Relaxed structures: SrMg2I6

In a sheet of SrMg2I6, one I atom in 18 (next to 2 Mg and 1 Sr) was replaced by Cl or Br. All runs used one cell of 27 atoms, in which the atoms and the in-plane lattice relaxed.

A sheet of SrMg2I6, relaxed in HSE06 (VASP):
27
Lattice="-6.5152 -11.5034 0 13.0304 0 0 0 0 16.633" pbc="T T F"
I 2.172 -1.618 6.524
I 6.515 -1.618 6.524
I 10.859 -1.618 6.524
I -2.172 -8.689 6.631
I 2.172 -8.689 6.631
I 6.515 -8.689 6.631
I 0 -5.144 6.697
I 4.343 -5.144 6.697
I 8.687 -5.144 6.697
Mg 0 -7.554 8.314
Mg 4.343 -7.554 8.314
Mg 8.687 -7.554 8.314
Mg -2.172 -3.949 8.319
Mg 2.172 -3.949 8.319
Mg 6.515 -3.949 8.319
Sr 0 0 8.317
Sr 4.343 0 8.317
Sr 8.687 0 8.317
I -2.172 -6.359 9.936
I 2.172 -6.359 9.936
I 6.515 -6.359 9.936
I 0 -2.815 10.002
I 4.343 -2.815 10.002
I 8.687 -2.815 10.002
I -4.343 -9.885 10.109
I 0 -9.885 10.109
I 4.343 -9.885 10.109

A sheet of SrMg2I6, relaxed in PBEsol (GPAW):
27
Lattice="-6.4218 -11.3522 0 12.8436 0 0 0 0 16.633" pbc="T T F"
I 2.141 -1.579 6.507
I 6.422 -1.579 6.507
I 10.703 -1.579 6.507
I -2.141 -8.584 6.623
I 2.141 -8.584 6.623
I 6.422 -8.584 6.623
I 0 -5.074 6.682
I 4.281 -5.074 6.682
I 8.562 -5.074 6.682
Mg 0 -7.466 8.322
Mg 4.281 -7.466 8.322
Mg 8.562 -7.466 8.322
Mg -2.141 -3.886 8.311
Mg 2.141 -3.886 8.311
Mg 6.422 -3.886 8.311
Sr 0 0 8.317
Sr 4.281 0 8.317
Sr 8.562 0 8.317
I -2.141 -6.278 9.951
I 2.141 -6.278 9.951
I 6.422 -6.278 9.951
I 0 -2.768 10.01
I 4.281 -2.768 10.01
I 8.562 -2.768 10.01
I -4.281 -9.773 10.126
I 0 -9.773 10.126
I 4.281 -9.773 10.126

A sheet of SrMg2I6, relaxed in r2SCAN (VASP):
27
Lattice="-6.5178 -11.5095 0 13.0355 0 0 0 0 16.633" pbc="T T F"
I 2.173 -1.608 6.511
I 6.518 -1.608 6.511
I 10.863 -1.608 6.511
I -2.173 -8.702 6.619
I 2.173 -8.702 6.619
I 6.518 -8.702 6.619
I 0 -5.146 6.689
I 4.345 -5.146 6.689
I 8.69 -5.146 6.689
Mg 0 -7.564 8.316
Mg 4.345 -7.564 8.316
Mg 8.69 -7.564 8.316
Mg -2.173 -3.946 8.317
Mg 2.173 -3.946 8.317
Mg 6.518 -3.946 8.317
Sr 0 0 8.317
Sr 4.345 0 8.317
Sr 8.69 0 8.317
I -2.173 -6.363 9.944
I 2.173 -6.363 9.944
I 6.518 -6.363 9.944
I 0 -2.808 10.014
I 4.345 -2.808 10.014
I 8.69 -2.808 10.014
I -4.345 -9.901 10.122
I 0 -9.901 10.122
I 4.345 -9.901 10.122

Cl substituting for I (next to 2 Mg and 1 Sr) in a sheet of SrMg2I6, 1 in 18, relaxed in HSE06 (VASP):
27
Lattice="-6.4626 -11.4314 0 12.9253 0 0 0 0 16.633" pbc="T T F"
I 2.17 -1.607 6.447
I 10.755 -1.607 6.447
I 6.463 -1.619 6.497
I -2.231 -8.648 6.622
I 2.231 -8.648 6.622
I 0 -5.137 6.648
I 4.353 -5.16 6.698
I 8.573 -5.16 6.698
Cl 6.463 -8.542 7.127
Sr 6.463 -11.307 8.141
Mg 0 -7.514 8.301
Mg -2.148 -3.929 8.285
Mg 2.148 -3.929 8.285
Mg 6.463 -3.924 8.329
Sr 4.305 -0.012 8.3
Sr 8.62 -0.012 8.3
Mg 4.414 -7.535 8.353
Mg 8.511 -7.535 8.353
I -2.155 -6.32 9.917
I 2.155 -6.32 9.917
I 0 -2.708 9.899
I 6.463 -6.281 10.041
I 4.293 -2.796 9.994
I 8.633 -2.796 9.994
I -4.328 -9.866 10.118
I 4.328 -9.866 10.118
I 0 -9.828 10.096

Cl substituting for I (next to 2 Mg and 1 Sr) in a sheet of SrMg2I6, 1 in 18, relaxed in PBEsol (GPAW):
27
Lattice="-6.3713 -11.2822 0 12.7427 0 0 0 0 16.633" pbc="T T F"
I 2.146 -1.576 6.428
I 10.596 -1.576 6.428
I 6.371 -1.584 6.484
I -2.197 -8.545 6.617
I 2.197 -8.545 6.617
I 0 -5.068 6.634
I 4.288 -5.088 6.686
I 8.455 -5.088 6.686
Cl 6.371 -8.427 7.113
Sr 6.371 -11.152 8.12
Mg 0 -7.432 8.303
Mg -2.118 -3.867 8.278
Mg 2.118 -3.867 8.278
Mg 6.371 -3.862 8.33
Sr 4.244 -0.016 8.304
Sr 8.499 -0.016 8.304
Mg 4.341 -7.443 8.363
Mg 8.401 -7.443 8.363
I -2.122 -6.241 9.933
I 2.122 -6.241 9.933
I 0 -2.647 9.899
I 4.23 -2.752 10.008
I 8.513 -2.752 10.008
I -4.273 -9.76 10.128
I 4.273 -9.76 10.128
I 0 -9.72 10.116
I 6.371 -6.202 10.056

Cl substituting for I (next to 2 Mg and 1 Sr) in a sheet of SrMg2I6, 1 in 18, relaxed in r2SCAN (VASP):
27
Lattice="-6.4648 -11.4376 0 12.9296 0 0 0 0 16.633" pbc="T T F"
I 2.172 -1.602 6.429
I 10.757 -1.602 6.429
I 6.465 -1.61 6.482
I -2.235 -8.662 6.609
I 2.235 -8.662 6.609
I 0 -5.141 6.64
I 4.355 -5.163 6.692
I 8.574 -5.163 6.692
Cl 6.465 -8.541 7.126
Sr 6.465 -11.311 8.132
Mg 0 -7.524 8.303
Mg -2.149 -3.927 8.284
Mg 2.149 -3.927 8.284
Mg 6.465 -3.92 8.33
Sr 4.306 -0.013 8.297
Sr 8.624 -0.013 8.297
Mg 4.417 -7.543 8.359
Mg 8.512 -7.543 8.359
I -2.154 -6.325 9.927
I 2.154 -6.325 9.927
I 0 -2.698 9.907
I 4.293 -2.787 10.006
I 8.636 -2.787 10.006
I -4.332 -9.884 10.128
I 4.332 -9.884 10.128
I 0 -9.846 10.107
I 6.465 -6.283 10.055

Br substituting for I (next to 2 Mg and 1 Sr) in a sheet of SrMg2I6, 1 in 18, relaxed in HSE06 (VASP):
27
Lattice="-6.4847 -11.4617 0 12.9695 0 0 0 0 16.633" pbc="T T F"
I 2.173 -1.613 6.476
I 6.485 -1.619 6.509
I 10.796 -1.613 6.476
I -2.206 -8.665 6.627
I 2.206 -8.665 6.627
I 4.349 -5.155 6.698
I 8.621 -5.155 6.698
I 0 -5.14 6.669
Br 6.485 -8.597 6.92
Sr 6.485 -11.391 8.209
Mg 0 -7.532 8.305
Mg 4.378 -7.541 8.342
Mg 8.592 -7.541 8.342
Mg -2.158 -3.937 8.298
Mg 2.158 -3.937 8.298
Mg 6.485 -3.936 8.324
Sr 4.321 -0.008 8.307
Sr 8.648 -0.008 8.307
I -2.16 -6.336 9.926
I 2.16 -6.336 9.926
I 0 -2.751 9.94
I 6.485 -6.315 9.998
I 4.314 -2.804 9.997
I 8.656 -2.804 9.997
I -4.335 -9.875 10.114
I 0 -9.853 10.101
I 4.335 -9.875 10.114

Br substituting for I (next to 2 Mg and 1 Sr) in a sheet of SrMg2I6, 1 in 18, relaxed in PBEsol (GPAW):
27
Lattice="-6.3928 -11.3121 0 12.7855 0 0 0 0 16.633" pbc="T T F"
I 2.147 -1.579 6.458
I 6.393 -1.583 6.494
I 10.639 -1.579 6.458
I -2.174 -8.562 6.621
I 2.174 -8.562 6.621
I 0 -5.071 6.654
I 4.285 -5.084 6.685
I 8.501 -5.084 6.685
Br 6.393 -8.485 6.907
Sr 6.393 -11.238 8.196
Mg 0 -7.447 8.31
Mg -2.128 -3.875 8.291
Mg 2.128 -3.875 8.291
Mg 6.393 -3.874 8.322
Sr 4.26 -0.01 8.31
Sr 8.525 -0.01 8.31
Mg 4.311 -7.451 8.35
Mg 8.475 -7.451 8.35
I -2.128 -6.256 9.943
I 2.128 -6.256 9.943
I 0 -2.696 9.944
I 6.393 -6.235 10.013
I 4.252 -2.76 10.009
I 8.534 -2.76 10.009
I -4.277 -9.767 10.127
I 4.277 -9.767 10.127
I 0 -9.743 10.12

Br substituting for I (next to 2 Mg and 1 Sr) in a sheet of SrMg2I6, 1 in 18, relaxed in r2SCAN (VASP):
27
Lattice="-6.487 -11.4679 0 12.974 0 0 0 0 16.633" pbc="T T F"
I 2.175 -1.605 6.461
I 6.487 -1.61 6.494
I 10.799 -1.605 6.461
I -2.209 -8.679 6.613
I 2.209 -8.679 6.613
I 4.351 -5.158 6.691
I 8.623 -5.158 6.691
I 0 -5.143 6.66
Br 6.487 -8.602 6.918
Sr 6.487 -11.397 8.205
Mg 4.381 -7.55 8.346
Mg 8.593 -7.55 8.346
Mg 0 -7.542 8.306
Mg -2.159 -3.935 8.297
Mg 2.159 -3.935 8.297
Mg 6.487 -3.933 8.324
Sr 4.323 -0.008 8.305
Sr 8.651 -0.008 8.305
I -2.16 -6.34 9.936
I 2.16 -6.34 9.936
I 6.487 -6.318 10.01
I 4.315 -2.796 10.008
I 8.659 -2.796 10.008
I 0 -2.743 9.95
I -4.337 -9.892 10.127
I 0 -9.869 10.113
I 4.337 -9.892 10.127
